Relaxed structures: Ag4Mg5Tl

Biaxial strain was applied to Ag4Mg5Tl in the (001) plane. Positive strain is tensile. Indices refer to the conventional cell of the ordered crystal (P4/mmm). The atoms and the rest of the lattice relaxed, so that the only stress is the imposed one.

Ag4Mg5Tl (P4/mmm), relaxed in r2SCAN (VASP):
{"group": "P4/mmm", "cell": {"a": 3.29, "c": 17.687}, "sites": [["Ag", "2g", 0, 0, 0.0939], ["Ag", "2g", 0, 0, 0.2808], ["Mg", "1c", 0.5, 0.5, 0], ["Mg", "2h", 0.5, 0.5, 0.1869], ["Mg", "2h", 0.5, 0.5, 0.3743], ["Tl", "1b", 0, 0, 0.5]]}

Ag4Mg5Tl (P4/mmm), +1.5% biaxial strain in the (001) plane, relaxed in r2SCAN (VASP):
{"group": "P4/mmm", "cell": {"a": 3.34, "c": 17.486}, "sites": [["Ag", "2g", 0, 0, 0.0938], ["Ag", "2g", 0, 0, 0.2802], ["Mg", "1c", 0.5, 0.5, 0], ["Mg", "2h", 0.5, 0.5, 0.1867], ["Mg", "2h", 0.5, 0.5, 0.3735], ["Tl", "1b", 0, 0, 0.5]]}

Ag4Mg5Tl (P4/mmm), +1.5% biaxial strain in the (001) plane, relaxed in PBEsol (VASP):
{"group": "P4/mmm", "cell": {"a": 3.327, "c": 17.332}, "sites": [["Ag", "2g", 0, 0, 0.0939], ["Ag", "2g", 0, 0, 0.2805], ["Mg", "1c", 0.5, 0.5, 0], ["Mg", "2h", 0.5, 0.5, 0.187], ["Mg", "2h", 0.5, 0.5, 0.3743], ["Tl", "1b", 0, 0, 0.5]]}

Ag4Mg5Tl (P4/mmm), +3% biaxial strain in the (001) plane, relaxed in r2SCAN (VASP):
{"group": "P4/mmm", "cell": {"a": 3.389, "c": 16.982}, "sites": [["Ag", "2g", 0, 0, 0.0938], ["Ag", "2g", 0, 0, 0.281], ["Mg", "1c", 0.5, 0.5, 0], ["Mg", "2h", 0.5, 0.5, 0.1873], ["Mg", "2h", 0.5, 0.5, 0.3748], ["Tl", "1b", 0, 0, 0.5]]}

Ag4Mg5Tl (P4/mmm), +3% biaxial strain in the (001) plane, relaxed in PBEsol (VASP):
{"group": "P4/mmm", "cell": {"a": 3.376, "c": 16.876}, "sites": [["Ag", "2g", 0, 0, 0.0937], ["Ag", "2g", 0, 0, 0.2806], ["Mg", "1c", 0.5, 0.5, 0], ["Mg", "2h", 0.5, 0.5, 0.1869], ["Mg", "2h", 0.5, 0.5, 0.3744], ["Tl", "1b", 0, 0, 0.5]]}

Ag4Mg5Tl (P4/mmm), +4.5% biaxial strain in the (001) plane, relaxed in r2SCAN (VASP):
{"group": "P4/mmm", "cell": {"a": 3.439, "c": 16.644}, "sites": [["Ag", "2g", 0, 0, 0.0935], ["Ag", "2g", 0, 0, 0.2808], ["Mg", "1c", 0.5, 0.5, 0], ["Mg", "2h", 0.5, 0.5, 0.1871], ["Mg", "2h", 0.5, 0.5, 0.3747], ["Tl", "1b", 0, 0, 0.5]]}

Ag4Mg5Tl (P4/mmm), +4.5% biaxial strain in the (001) plane, relaxed in PBEsol (VASP):
{"group": "P4/mmm", "cell": {"a": 3.425, "c": 16.536}, "sites": [["Ag", "2g", 0, 0, 0.0935], ["Ag", "2g", 0, 0, 0.2805], ["Mg", "1c", 0.5, 0.5, 0], ["Mg", "2h", 0.5, 0.5, 0.1869], ["Mg", "2h", 0.5, 0.5, 0.3746], ["Tl", "1b", 0, 0, 0.5]]}

Ag4Mg5Tl (P4/mmm), +4.5% biaxial strain in the (001) plane, other dimensions held, relaxed in r2SCAN (VASP):
{"group": "P4/mmm", "cell": {"a": 3.439, "c": 17.685}, "sites": [["Ag", "2g", 0, 0, 0.0928], ["Ag", "2g", 0, 0, 0.2771], ["Mg", "1c", 0.5, 0.5, 0], ["Mg", "2h", 0.5, 0.5, 0.1847], ["Mg", "2h", 0.5, 0.5, 0.3696], ["Tl", "1b", 0, 0, 0.5]]}

Ag4Mg5Tl (P4/mmm), +4.5% biaxial strain in the (001) plane, other dimensions held, relaxed in PBEsol (VASP):
{"group": "P4/mmm", "cell": {"a": 3.425, "c": 17.573}, "sites": [["Ag", "2g", 0, 0, 0.0928], ["Ag", "2g", 0, 0, 0.2769], ["Mg", "1c", 0.5, 0.5, 0], ["Mg", "2h", 0.5, 0.5, 0.1845], ["Mg", "2h", 0.5, 0.5, 0.3699], ["Tl", "1b", 0, 0, 0.5]]}
